Relaxed structures: MgZnSe2

In MgZnSe2, a fraction x of the Se atoms was replaced by Te. Every composition used one cell of 16 atoms with 8 of these sites, and the atoms and the lattice relaxed.

MgZnSe2 (Cm), relaxed in PBE (VASP):
{"group": "Cm", "cell": {"a": 7.174, "b": 4.143, "c": 13.588, "beta": 90.0}, "sites": [["Mg", "2a", 0, 0, 0.7554], ["Mg", "2a", 0.3333, 0, 0.4969], ["Se", "2a", 0.3334, 0, 0.6878], ["Se", "2a", 0.3334, 0, 0.1894], ["Se", "2a", 0.4999, 0.5, 0.9471], ["Se", "2a", 0.5, 0.5, 0.4305], ["Zn", "2a", 0.0001, 0, 0.2475], ["Zn", "2a", 0.3332, 0, 0.006]]}

MgZnTe2 (Cm), relaxed in PBE (VASP):
{"group": "Cm", "cell": {"a": 7.74, "b": 4.472, "c": 14.773, "beta": 90.01}, "sites": [["Mg", "2a", 0.1664, 0.5, 0.5028], ["Mg", "2a", 0.4998, 0.5, 0.2428], ["Te", "2a", 0.0008, 0, 0.0515], ["Te", "2a", 0.1663, 0.5, 0.8112], ["Te", "2a", 0.1664, 0.5, 0.3124], ["Te", "2a", 0.4999, 0.5, 0.5719], ["Zn", "2a", 0.1675, 0.5, 0.9931], ["Zn", "2a", 0.4996, 0.5, 0.7536]]}
